Relaxed structures: Ba2OsHO6

One point defect at a time was put into Ba2OsHO6: O vacancy (site 1 of 5); O vacancy (site 4 of 5); O vacancy (site 5 of 5). The perfect cell has 30 atoms. Its lattice was held, and the atoms relaxed.

Ba2OsHO6 (Cm), spin-polarized, not the ground state, relaxed in r2SCAN+rVV10:
{"group": "Cm", "cell": {"a": 7.921, "b": 8.971, "c": 5.447, "beta": 133.11}, "sites": [["Ba", "4b", 0.4971, 0.2624, 0.9991], ["H", "2a", 0.1843, 0, 0.5836], ["O", "2a", 0.1254, 0.5, 0.9279], ["O", "2a", 0.1813, 0, 0.4026], ["O", "2a", 0.2542, 0.5, 0.5638], ["O", "2a", 0.2777, 0, 0.0459], ["O", "4b", 0.4952, 0.2125, 0.5007], ["Os", "2a", 0.4998, 0, 0.5026]]}

A neutral O vacancy (site 1 of 5) in Ba2OsHO6 (Cm), 30-atom cell, spin-polarized, not the ground state, relaxed in r2SCAN:
29
Lattice="-0.2809 -4.5274 -4.0045 -0.2809 4.5274 -4.0045 11.7274 0 -4.0531" pbc="T T T"
Os 5.252 0 -9.989
O 7.033 0 -9.686
O 4.608 0 -8.323
Ba 11.398 -2.301 -8.056
Ba 11.398 2.301 -8.056
Ba 7.403 -2.132 -7.982
Ba 7.403 2.132 -7.982
O 1.507 0 -7.89
O 9.483 0 -7.748
H -0.28 0 -6.366
O 7.398 0 -6.355
O 1.43 -1.912 -6.074
Os 1.477 0 -6.085
O 1.43 1.912 -6.074
O 5.515 -2.619 -6.005
O 9.548 -1.913 -5.97
O 9.548 1.913 -5.97
O 5.515 2.619 -6.005
Os 9.555 0 -5.946
O 3.295 0 -5.731
O 11.34 0 -5.659
H 6.765 0 -5.62
O 0.907 0 -4.36
O 8.945 0 -4.261
Ba 3.669 -2.105 -4.057
Ba 3.669 2.105 -4.057
O 5.788 0 -3.798
O 3.662 0 -2.422
H 3.029 0 -1.688

A neutral O vacancy (site 1 of 5) in Ba2OsHO6 (Cm), 30-atom cell, spin-polarized, not the ground state, relaxed in PBEsol:
29
Lattice="-0.2922 -4.4883 -3.9636 -0.2922 4.4883 -3.9636 11.5448 0 -3.9658" pbc="T T T"
Os 5.136 0 -9.866
O 6.914 0 -9.55
O 4.499 0 -8.189
Ba 11.198 -2.283 -7.945
Ba 7.281 -2.1 -7.857
O 1.516 0 -7.854
Ba 7.281 2.1 -7.857
Ba 11.198 2.283 -7.945
O 9.308 0 -7.653
H -0.314 0 -6.364
O 7.258 0 -6.226
O 1.374 -1.91 -6.036
Os 1.434 0 -6.041
O 1.374 1.91 -6.036
O 5.404 -2.584 -5.929
O 9.381 -1.914 -5.871
O 9.381 1.914 -5.871
O 5.404 2.584 -5.929
Os 9.387 0 -5.841
O 3.244 0 -5.642
O 11.173 0 -5.553
H 6.639 0 -5.458
O 0.831 0 -4.322
O 8.789 0 -4.144
Ba 3.611 -2.078 -3.997
Ba 3.611 2.078 -3.997
O 5.714 0 -3.769
O 3.604 0 -2.369
H 2.983 0 -1.601

A neutral O vacancy (site 1 of 5) in Ba2OsHO6 (Cm), 30-atom cell, spin-polarized, not the ground state, relaxed in r2SCAN+rVV10:
29
Lattice="-0.2661 -4.4857 -3.9747 -0.2661 4.4857 -3.9747 11.6146 0 -4.0582" pbc="T T T"
Os 5.23 0 -9.936
O 7.015 0 -9.677
O 4.626 0 -8.255
Ba 11.293 -2.284 -8.025
Ba 7.34 -2.122 -7.953
Ba 7.34 2.122 -7.953
Ba 11.293 2.284 -8.025
O 1.484 0 -7.841
O 9.379 0 -7.747
H -0.28 0 -6.278
O 7.32 0 -6.318
O 5.473 -2.58 -5.98
O 1.441 -1.91 -6.019
O 9.462 -1.912 -5.968
Os 1.487 0 -6.031
O 1.441 1.91 -6.019
O 9.462 1.912 -5.968
O 5.473 2.58 -5.98
Os 9.476 0 -5.946
O 3.311 0 -5.734
O 11.265 0 -5.702
H 6.673 0 -5.593
O 0.957 0 -4.296
O 8.911 0 -4.245
Ba 3.632 -2.098 -4.032
Ba 3.632 2.098 -4.032
O 5.713 0 -3.806
O 3.613 0 -2.393
H 2.967 0 -1.669

A neutral O vacancy (site 4 of 5) in Ba2OsHO6 (Cm), 30-atom cell, spin-polarized, not the ground state, relaxed in r2SCAN:
29
Lattice="-0.2809 -4.5274 -4.0045 -0.2809 4.5274 -4.0045 11.7274 0 -4.0531" pbc="T T T"
O 11.048 0 -10.499
O 7.024 0 -9.778
H 10.416 0 -9.761
O 4.682 0 -8.312
Ba 7.399 -2.135 -8.048
Ba 7.399 2.135 -8.048
O 1.725 0 -7.927
O 9.561 0 -7.828
O 7.414 0 -6.452
Os 1.504 0 -6.073
O 5.481 -2.612 -6.032
O 1.598 -1.893 -6.042
O 9.55 -1.907 -6.022
Os 9.571 0 -5.999
O 1.598 1.893 -6.042
O 9.55 1.907 -6.022
O 5.481 2.612 -6.032
H 6.79 0 -5.711
O 11.352 0 -5.707
O 8.91 0 -4.34
O 1.264 0 -4.232
Ba -0.269 -2.3 -3.996
Ba 3.615 -2.128 -4.048
Ba 3.615 2.128 -4.048
Ba -0.269 2.3 -3.996
O 5.724 0 -3.841
O 3.687 0 -2.393
Os 5.789 0 -2.015
H 3.077 0 -1.631

A neutral O vacancy (site 4 of 5) in Ba2OsHO6 (Cm), 30-atom cell, spin-polarized, not the ground state, relaxed in r2SCAN+rVV10:
29
Lattice="-0.2661 -4.4857 -3.9747 -0.2661 4.4857 -3.9747 11.6146 0 -4.0582" pbc="T T T"
O 10.944 0 -10.446
O 7.008 0 -9.752
H 10.297 0 -9.717
O 4.692 0 -8.241
Ba 7.343 -2.124 -8.003
Ba 7.343 2.124 -8.003
O 1.703 0 -7.9
O 9.451 0 -7.817
O 7.339 0 -6.396
O 5.446 -2.573 -6.004
O 1.59 -1.89 -6.015
O 9.468 -1.905 -6.01
Os 1.506 0 -6.044
Os 9.493 0 -5.987
O 1.59 1.89 -6.015
O 9.468 1.905 -6.01
O 5.446 2.573 -6.004
H 6.706 0 -5.661
O 11.28 0 -5.746
O 8.88 0 -4.311
O 1.309 0 -4.199
Ba -0.259 -2.273 -3.975
Ba 3.589 -2.097 -4.038
Ba 3.589 2.097 -4.038
Ba -0.259 2.273 -3.975
O 5.661 0 -3.843
O 3.647 0 -2.361
Os 5.741 0 -2.011
H 3.028 0 -1.603

A neutral O vacancy (site 5 of 5) in Ba2OsHO6 (Cm), 30-atom cell, spin-polarized, not the ground state, relaxed in r2SCAN:
29
Lattice="-0.2809 -4.5274 -4.0045 -0.2809 4.5274 -4.0045 11.7274 0 -4.0531" pbc="T T T"
O 11.153 -0.059 -10.234
O 7.079 -0.071 -9.816
H 10.503 -0.057 -9.505
O 4.714 -0.071 -8.339
Ba 7.418 -2.223 -8.055
Ba 7.414 2.081 -8.059
Ba 11.081 -2.596 -8.033
O 9.418 -0.062 -7.954
Ba 11.067 2.471 -8.021
O 1.468 -0.013 -7.787
O 7.419 -0.068 -6.408
O 9.495 -2.015 -6.062
Os 9.559 -0.068 -6.11
O 9.496 1.879 -6.051
O 5.54 -2.676 -6.044
Os 1.558 -0.057 -5.999
O 11.377 -0.07 -5.985
O 5.542 2.533 -6.046
Os 5.584 4.454 -6.032
O 3.389 -0.059 -5.809
H 6.799 -0.068 -5.664
O 1.452 -1.7 -5.249
O 1.446 1.547 -5.171
O 9.112 -0.072 -4.326
Ba 3.867 -2.186 -4.057
Ba 3.873 2.043 -4.049
O 5.752 -0.07 -3.859
O 3.641 -0.077 -2.382
H 3.082 -0.066 -1.592

A neutral O vacancy (site 5 of 5) in Ba2OsHO6 (Cm), 30-atom cell, spin-polarized, not the ground state, relaxed in r2SCAN+rVV10:
29
Lattice="-0.2661 -4.4857 -3.9747 -0.2661 4.4857 -3.9747 11.6146 0 -4.0582" pbc="T T T"
O 11.047 -0.063 -10.187
O 7.065 -0.067 -9.796
H 10.383 -0.061 -9.468
O 4.74 -0.067 -8.258
Ba 10.997 -2.557 -8.001
Ba 7.355 -2.211 -8.012
Ba 7.354 2.076 -8.013
Ba 10.993 2.43 -7.996
O 9.313 -0.065 -7.937
O 1.451 -0.047 -7.774
O 7.344 -0.067 -6.359
Os 9.481 -0.066 -6.094
O 5.502 -2.632 -6.001
O 9.414 -2.009 -6.037
Os 1.56 -0.064 -5.987
O 11.301 -0.066 -6.022
O 9.413 1.877 -6.034
O 5.503 2.497 -6.002
Os 5.552 4.418 -5.997
O 3.387 -0.064 -5.8
H 6.709 -0.066 -5.626
O 1.463 -1.711 -5.244
O 1.461 1.568 -5.212
O 9.074 -0.067 -4.302
Ba 3.83 -2.182 -4.008
Ba 3.832 2.048 -4.004
O 5.683 -0.067 -3.853
O 3.593 -0.07 -2.347
H 3.019 -0.065 -1.565
